Orthorhombic Tm2Co3Si5 from first principles

The starting structure is Materials Project mp-971855.

Method
VASP relaxed the atoms and the lattice in PBE, with PBE PAW potentials (Si, Co, Tm_3), a 520 eV cutoff, Gaussian smearing of 0.1 eV and 5×5×5 k-points along the computed cell's own vectors. The spins are collinear and spin–orbit coupling is left out, so no moment has an orbital part. An atom's moment is the part within a sphere round it, so the atoms' moments needn't add up to the cell's. In a test, a search of spin orders like the one below ended with antiparallel spins for three in four known antiferromagnets, and with parallel ones for seven in eight ferromagnets.

Computing times, on virtual CPUs of a shared server
Method | k-points | Work | Runs | Total CPU time
PBE (VASP) | 5×5×5 | 1 cell of 20 atoms, relaxed | 5 | 4.2 h
A total includes any relaxation, mostly from another method's geometry, and further runs for band edges, spin states, other properties or references, whose cells and meshes can differ.

The 4f electrons of Tm are frozen in the core, as in Tm³⁺, so no computed moment includes theirs. By Hund's rules the free ion has 7 μB, from spin and orbit together, and a crystal's field can lower that. The PBE formation energy is against the pure elements, each relaxed by the same method, and has no fitted corrections. In a test on known compounds, such values lay typically 0.05 eV per atom from measured enthalpies, and over 0.18 in one case of ten. It doesn't show whether the crystal is stable against other compounds.

Results
Net spin moment of the 20-atom cell, without the 4f electrons of Tm: PBE gives 0.53 μB
Formation energy: PBE gives −0.766 eV/atom
Volume: PBE gives 14.56 Å³ per atom

In PBE the state given has parallel spins, and no gap or one of under 0.1 eV. Its spins started with sizes of 2.5 μB on Co. The crystal was first relaxed from a start with parallel spins, and two other patterns of signs were then tried at that geometry. The first state is the one given. The nearest other had no atom with a moment of 0.1 μB or more, with a net moment of 0.00 μB for this cell, and lay 2 meV per atom of Co above it. So small a difference leaves the true order open. The relaxation kept the symmetry of the atoms and their starting spins. Any distortions of under 0.02 Å were then averaged out.

Structure
The crystal is orthorhombic (Ibam). Its 20-atom cell in JSON:
{"lattice_angstrom": [[-4.7282, 5.6292, 2.7361], [4.7282, -5.6292, 2.7361], [4.7282, 5.6292, -2.7361]], "species": ["Si", "Si", "Si", "Si", "Si", "Si", "Si", "Si", "Si", "Si", "Co", "Co", "Co", "Co", "Co", "Co", "Tm", "Tm", "Tm", "Tm"], "fractional": [[0.0271, 0.75, 0.2771], [0.4729, 0.75, 0.7229], [0.25, 0.25, 0.0], [0.4011, 0.1613, 0.5625], [0.5989, 0.8387, 0.4375], [0.0989, 0.6613, 0.7602], [0.75, 0.75, 0.0], [0.9011, 0.3387, 0.2398], [0.9729, 0.25, 0.7229], [0.5271, 0.25, 0.2771], [0.6393, 0.6062, 0.2455], [0.3607, 0.3938, 0.7545], [0.25, 0.75, 0.5], [0.75, 0.25, 0.5], [0.1393, 0.8938, 0.0331], [0.8607, 0.1062, 0.9669], [0.6356, 0.2678, 0.9035], [0.1356, 0.2322, 0.3678], [0.8644, 0.7678, 0.6322], [0.3644, 0.7322, 0.0965]]}

Spin moments in μB, without the 4f electrons of Tm, in the same order of atoms:
PBE: 0.00 0.00 0.00 0.00 0.00 0.00 0.00 0.00 0.00 0.00 0.01 0.01 0.26 0.26 0.01 0.01 0.00 0.00 0.00 0.00